Relaxed structures: VPtSi

One point defect at a time was put into VPtSi: Si vacancy; V vacancy. The perfect cell has 24 atoms. Its lattice was held, and the atoms relaxed.

A neutral Si vacancy in VPtSi (F-43m), 24-atom cell, spin-polarized, relaxed in r2SCAN (VASP) (doubtful):
{"group": "F-43m", "cell": {"a": 11.588}, "sites": [["Pt", "16e", 0.1249, 0.1249, 0.6249], ["Pt", "16e", 0.1258, 0.1258, 0.1258], ["Si", "4c", 0.25, 0.25, 0.25], ["Si", "24f", 0, 0, 0.2492], ["V", "4a", 0, 0, 0], ["V", "4b", 0, 0, 0.5], ["V", "24g", 0.0051, 0.25, 0.75]]}

A neutral Si vacancy in VPtSi (F-43m), 24-atom cell, spin-polarized, relaxed in PBEsol (GPAW):
{"group": "F-43m", "cell": {"a": 11.537}, "sites": [["Pt", "16e", 0.1247, 0.1247, 0.6247], ["Pt", "16e", 0.1252, 0.1252, 0.1252], ["Si", "4c", 0.25, 0.25, 0.25], ["Si", "24f", 0, 0, 0.2493], ["V", "4a", 0, 0, 0], ["V", "4b", 0, 0, 0.5], ["V", "24g", 0.0048, 0.25, 0.75]]}

A neutral V vacancy in VPtSi (F-43m), 24-atom cell, spin-polarized, relaxed in r2SCAN (VASP) (doubtful):
{"group": "F-43m", "cell": {"a": 11.588}, "sites": [["Pt", "16e", 0.1235, 0.1235, 0.6235], ["Pt", "16e", 0.1304, 0.1304, 0.1304], ["Si", "4c", 0.25, 0.25, 0.25], ["Si", "4d", 0.25, 0.25, 0.75], ["Si", "24f", 0, 0, 0.2424], ["V", "4b", 0, 0, 0.5], ["V", "24g", 0.0009, 0.25, 0.75]]}

A neutral V vacancy in VPtSi (F-43m), 24-atom cell, spin-polarized, relaxed in PBEsol (GPAW):
{"group": "F-43m", "cell": {"a": 11.537}, "sites": [["Pt", "16e", 0.1238, 0.1238, 0.6238], ["Pt", "16e", 0.1299, 0.1299, 0.1299], ["Si", "4c", 0.25, 0.25, 0.25], ["Si", "4d", 0.25, 0.25, 0.75], ["Si", "24f", 0, 0, 0.2431], ["V", "4b", 0, 0, 0.5], ["V", "24g", 0.0013, 0.25, 0.75]]}
